Relaxed structures: SnGeSi2O8

Biaxial strain was applied to SnGeSi2O8 in the (0001) plane. Positive strain is tensile. The atoms and the rest of the lattice relaxed, so that the only stress is the imposed one.

SnGeSi2O8 (P3), unstable to distortion according to a learned potential, relaxed in PBE+D3 (CP2K):
{"group": "P3", "cell": {"a": 5.165, "c": 9.228}, "sites": [["Ge", "1a", 0, 0, 0.9359], ["O", "1a", 0, 0, 0.7475], ["O", "1c", "2/3", "1/3", 0.2304], ["O", "3d", 0.0052, 0.7056, 0.5104], ["O", "3d", 0.3486, 0.0585, 0.9957], ["Si", "1a", 0, 0, 0.5728], ["Si", "1c", "2/3", "1/3", 0.0558], ["Sn", "1c", "2/3", "1/3", 0.4395]]}

SnGeSi2O8 (P3), +0.8% biaxial strain in the (0001) plane, relaxed in r2SCAN (VASP):
{"group": "P3", "cell": {"a": 5.234, "c": 9.13}, "sites": [["Ge", "1a", 0, 0, 0.9359], ["O", "1a", 0, 0, 0.7475], ["O", "1c", "2/3", "1/3", 0.2308], ["O", "3d", 0.297, 0.2845, 0.5103], ["O", "3d", 0.3467, 0.0803, 0.9958], ["Si", "1a", 0, 0, 0.5719], ["Si", "1c", "2/3", "1/3", 0.0553], ["Sn", "1c", "2/3", "1/3", 0.4401]]}

SnGeSi2O8 (P3), +0.8% biaxial strain in the (0001) plane, relaxed in PBE (VASP):
{"group": "P3", "cell": {"a": 5.293, "c": 9.19}, "sites": [["Ge", "1a", 0, 0, 0.9364], ["O", "1a", 0, 0, 0.7476], ["O", "1c", "2/3", "1/3", 0.2309], ["O", "3d", 0.2966, 0.284, 0.5101], ["O", "3d", 0.3471, 0.081, 0.9957], ["Si", "1a", 0, 0, 0.5717], ["Si", "1c", "2/3", "1/3", 0.0552], ["Sn", "1c", "2/3", "1/3", 0.4408]]}

SnGeSi2O8 (P3), +0.8% biaxial strain in the (0001) plane, relaxed in PBE+D3 (CP2K):
{"group": "P3", "cell": {"a": 5.206, "c": 9.202}, "sites": [["Ge", "1a", 0, 0, 0.9365], ["O", "1a", 0, 0, 0.7475], ["O", "1c", "2/3", "1/3", 0.2307], ["O", "3d", 0.001, 0.7055, 0.5101], ["O", "3d", 0.3485, 0.0639, 0.9956], ["Si", "1a", 0, 0, 0.5723], ["Si", "1c", "2/3", "1/3", 0.0556], ["Sn", "1c", "2/3", "1/3", 0.4404]]}

SnGeSi2O8 (P3), +1.6% biaxial strain in the (0001) plane, relaxed in r2SCAN (VASP):
{"group": "P3", "cell": {"a": 5.276, "c": 9.107}, "sites": [["Ge", "1a", 0, 0, 0.9363], ["O", "1a", 0, 0, 0.7475], ["O", "1c", "2/3", "1/3", 0.231], ["O", "3d", 0.2972, 0.2798, 0.5101], ["O", "3d", 0.3466, 0.0872, 0.9958], ["Si", "1a", 0, 0, 0.5714], ["Si", "1c", "2/3", "1/3", 0.0551], ["Sn", "1c", "2/3", "1/3", 0.4409]]}

SnGeSi2O8 (P3), +1.6% biaxial strain in the (0001) plane, relaxed in PBE (VASP):
{"group": "P3", "cell": {"a": 5.335, "c": 9.166}, "sites": [["Ge", "1a", 0, 0, 0.9369], ["O", "1a", 0, 0, 0.7476], ["O", "1c", "2/3", "1/3", 0.2312], ["O", "3d", 0.2968, 0.2794, 0.5098], ["O", "3d", 0.347, 0.0877, 0.9956], ["Si", "1a", 0, 0, 0.5712], ["Si", "1c", "2/3", "1/3", 0.055], ["Sn", "1c", "2/3", "1/3", 0.4415]]}

SnGeSi2O8 (P3), +1.6% biaxial strain in the (0001) plane, relaxed in PBE+D3 (CP2K):
{"group": "P3", "cell": {"a": 5.247, "c": 9.178}, "sites": [["Ge", "1a", 0, 0, 0.937], ["O", "1a", 0, 0, 0.7475], ["O", "1c", "2/3", "1/3", 0.2309], ["O", "3d", 0.2947, 0.2914, 0.5098], ["O", "3d", 0.3485, 0.0696, 0.9955], ["Si", "1a", 0, 0, 0.5718], ["Si", "1c", "2/3", "1/3", 0.0554], ["Sn", "1c", "2/3", "1/3", 0.4412]]}

SnGeSi2O8 (P3), +2.4% biaxial strain in the (0001) plane, relaxed in r2SCAN (VASP):
{"group": "P3", "cell": {"a": 5.317, "c": 9.084}, "sites": [["Ge", "1a", 0, 0, 0.9368], ["O", "1a", 0, 0, 0.7476], ["O", "1c", "2/3", "1/3", 0.2313], ["O", "3d", 0.2974, 0.2751, 0.5099], ["O", "3d", 0.3466, 0.0944, 0.9957], ["Si", "1a", 0, 0, 0.571], ["Si", "1c", "2/3", "1/3", 0.0549], ["Sn", "1c", "2/3", "1/3", 0.4417]]}

SnGeSi2O8 (P3), +2.4% biaxial strain in the (0001) plane, relaxed in PBE (VASP):
{"group": "P3", "cell": {"a": 5.377, "c": 9.143}, "sites": [["Ge", "1a", 0, 0, 0.9374], ["O", "1a", 0, 0, 0.7476], ["O", "1c", "2/3", "1/3", 0.2314], ["O", "3d", 0.297, 0.2747, 0.5096], ["O", "3d", 0.3469, 0.095, 0.9956], ["Si", "1a", 0, 0, 0.5708], ["Si", "1c", "2/3", "1/3", 0.0548], ["Sn", "1c", "2/3", "1/3", 0.4423]]}

SnGeSi2O8 (P3), +2.4% biaxial strain in the (0001) plane, relaxed in PBE+D3 (CP2K):
{"group": "P3", "cell": {"a": 5.288, "c": 9.154}, "sites": [["Ge", "1a", 0, 0, 0.9375], ["O", "1a", 0, 0, 0.7476], ["O", "1c", "2/3", "1/3", 0.2312], ["O", "3d", 0.2949, 0.2871, 0.5095], ["O", "3d", 0.3484, 0.0755, 0.9955], ["Si", "1a", 0, 0, 0.5713], ["Si", "1c", "2/3", "1/3", 0.0552], ["Sn", "1c", "2/3", "1/3", 0.4421]]}

SnGeSi2O8 (P3), +2.4% biaxial strain in the (0001) plane, other dimensions held, relaxed in r2SCAN (VASP):
{"group": "P3", "cell": {"a": 5.317, "c": 9.152}, "sites": [["Ge", "1a", 0, 0, 0.9358], ["O", "1a", 0, 0, 0.7475], ["O", "1c", "2/3", "1/3", 0.2307], ["O", "3d", 0.2983, 0.2735, 0.5105], ["O", "3d", 0.3462, 0.0961, 0.9959], ["Si", "1a", 0, 0, 0.5717], ["Si", "1c", "2/3", "1/3", 0.0551], ["Sn", "1c", "2/3", "1/3", 0.4401]]}

SnGeSi2O8 (P3), +2.4% biaxial strain in the (0001) plane, other dimensions held, relaxed in PBE (VASP):
{"group": "P3", "cell": {"a": 5.377, "c": 9.214}, "sites": [["Ge", "1a", 0, 0, 0.9363], ["O", "1a", 0, 0, 0.7476], ["O", "1c", "2/3", "1/3", 0.2308], ["O", "3d", 0.2979, 0.2731, 0.5103], ["O", "3d", 0.3466, 0.0966, 0.9957], ["Si", "1a", 0, 0, 0.5716], ["Si", "1c", "2/3", "1/3", 0.055], ["Sn", "1c", "2/3", "1/3", 0.4407]]}

SnGeSi2O8 (P3), +2.4% biaxial strain in the (0001) plane, other dimensions held, relaxed in PBE+D3 (CP2K):
{"group": "P3", "cell": {"a": 5.288, "c": 9.228}, "sites": [["Ge", "1a", 0, 0, 0.9364], ["O", "1a", 0, 0, 0.7474], ["O", "1c", "2/3", "1/3", 0.2306], ["O", "3d", 0.2957, 0.2859, 0.5102], ["O", "3d", 0.3481, 0.0768, 0.9956], ["Si", "1a", 0, 0, 0.5721], ["Si", "1c", "2/3", "1/3", 0.0554], ["Sn", "1c", "2/3", "1/3", 0.4406]]}
